Relaxed structures: ScRh4

Films of ScRh4 with (110) faces were cut to different thicknesses. Each has the bulk's composition, and bare surfaces. Indices refer to the conventional cell of the ordered crystal (I4/m). On the cubic axes of the simpler crystal in which Sc and Rh aren't told apart, (110) is of the type {210}. The in-plane lattice was held at the bulk's, and all atoms relaxed.

ScRh4 (I4/m), relaxed in PBEsol:
{"group": "I4/m", "cell": {"a": 6.084, "c": 3.891}, "sites": [["Rh", "8h", 0.0992, 0.6922, 0.5], ["Sc", "2a", 0, 0, 0]]}

The (110) surface of ScRh4 (I4/m), 4.3 Å film, relaxed in r2SCAN:
5
Lattice="3.9219 0 0 -1.9609 4.3271 0 0 0 16.502" pbc="T T F"
Rh 0 1.324 6.983
Rh 1.961 3.003 6.983
Sc 1.961 0 8.251
Rh 0 1.324 9.519
Rh 1.961 3.003 9.519

The (110) surface of ScRh4 (I4/m), 4.3 Å film, relaxed in PBEsol:
5
Lattice="3.8907 0 0 -1.9454 4.3024 0 0 0 16.502" pbc="T T F"
Rh 0 1.32 6.994
Rh 1.945 2.982 6.994
Sc 1.945 0 8.251
Rh 0 1.32 9.508
Rh 1.945 2.982 9.508

The (110) surface of ScRh4 (I4/m), 8.6 Å film, relaxed in r2SCAN:
10
Lattice="3.9219 0 0 -1.9609 4.3271 0 0 0 20.8043" pbc="T T F"
Rh 0 0.805 6.709
Rh 1.961 2.567 7.295
Sc 0 4.279 8.202
Rh 0 1.749 9.133
Rh 1.961 3.408 10.031
Rh 1.961 0.92 10.773
Rh 0 2.578 11.671
Sc 0 0.048 12.603
Rh 1.961 1.76 13.509
Rh 0 3.522 14.096

The (110) surface of ScRh4 (I4/m), 8.6 Å film, relaxed in PBEsol:
10
Lattice="3.8907 0 0 -1.9454 4.3024 0 0 0 20.8043" pbc="T T F"
Rh 0 0.827 6.72
Rh 1.945 2.547 7.347
Sc 0 4.253 8.196
Rh 0 1.726 9.148
Rh 1.945 3.398 10.017
Rh 1.945 0.904 10.787
Rh 0 2.577 11.656
Sc 0 0.049 12.608
Rh 1.945 1.755 13.458
Rh 0 3.476 14.084

The (110) surface of ScRh4 (I4/m), 12.9 Å film, relaxed in r2SCAN:
15
Lattice="3.9219 0 0 -1.9609 4.3271 0 0 0 25.1066" pbc="T T F"
Rh 0 0.821 6.697
Rh 1.961 2.56 7.296
Sc 0 4.268 8.175
Rh 0 1.738 9.12
Rh 1.961 3.42 9.998
Rh 1.961 0.917 10.762
Rh 0 2.557 11.639
Sc 0 0 12.553
Rh 1.961 1.77 13.468
Rh 0 3.41 14.345
Rh 0 0.907 15.109
Rh 1.961 2.589 15.987
Sc 1.961 0.059 16.932
Rh 0 1.767 17.81
Rh 1.961 3.506 18.41

The (110) surface of ScRh4 (I4/m), 12.9 Å film, relaxed in PBEsol:
15
Lattice="3.8907 0 0 -1.9454 4.3024 0 0 0 25.1066" pbc="T T F"
Rh 0 0.842 6.721
Rh 1.945 2.545 7.361
Sc 0 4.248 8.186
Rh 0 1.726 9.146
Rh 1.945 3.403 10.003
Rh 1.945 0.9 10.783
Rh 0 2.551 11.651
Sc 0 0 12.553
Rh 1.945 1.751 13.455
Rh 0 3.402 14.324
Rh 0 0.899 15.103
Rh 1.945 2.576 15.96
Sc 1.945 0.054 16.921
Rh 0 1.757 17.746
Rh 1.945 3.46 18.385
